Computed properties of AlP2N3 (Fmm2)

This crystal was derived from AlB2N3 (Fmm2; itself made from BN by substitution) by replacing B by P.

Structure relaxed by r2SCAN+rVV10 in our DFT code. Relaxed separately: rVV10 (VASP).

Computing times, on virtual CPUs of a shared Intel Xeon (Granite Rapids) server
Method | k-points | One run
r2SCAN+rVV10 (our DFT code) | 11×11×11 | 4 min on 1 CPU
r2SCAN+rVV10 (VASP) | 11×11×11 | not given
rVV10 (VASP) | 11×11×11 | not given
LAK (VASP) | 11×11×11 | not given
One run is the wall time to compute the 6-atom cell from scratch, at fixed geometry with those k-points, plus any analysis of its bands, orbitals and charges, which differs between methods.

The cell's proportions changed by 65% as it relaxed. A machine-learned potential finds that this structure, once disturbed, distorts and gains at least 663 meV per atom. The density of states is a broadened average over interpolated bands, and can be 20% or more from the value at the Fermi level itself. The formation energy's elemental references include orthorhombic P.

{"space_group": "Fmm2 (No. 42)", "abc_angstrom": [5.105, 7.997, 6.399], "angles": [90, 90, 90], "sites": [["P", "8c", 0, 0.2009, 0.4795], ["N", "8c", 0, 0.19, 0.2112], ["N", "4a", 0, 0, 0.5597], ["Al", "4a", 0, 0, 0.0589]]}

Property | Method and value
Formation energy (eV/atom) | r2SCAN+rVV10 gives 0.228, rVV10 gives 0.293
Volume per atom (Å³) | r2SCAN+rVV10 gives 10.88, rVV10 gives 11.81
Density of states at E_F (states/eV per atom) | r2SCAN+rVV10 gives 0.14, rVV10 gives 0.17

It has no band gap in r2SCAN+rVV10. In VASP, r2SCAN+rVV10 gives a formation energy of 0.180 eV/atom. Local-orbital optB88-vdW in the program SIESTA disagrees on the formation energy, giving 0.079 eV/atom.

In r2SCAN+rVV10 it is unstable against its elements.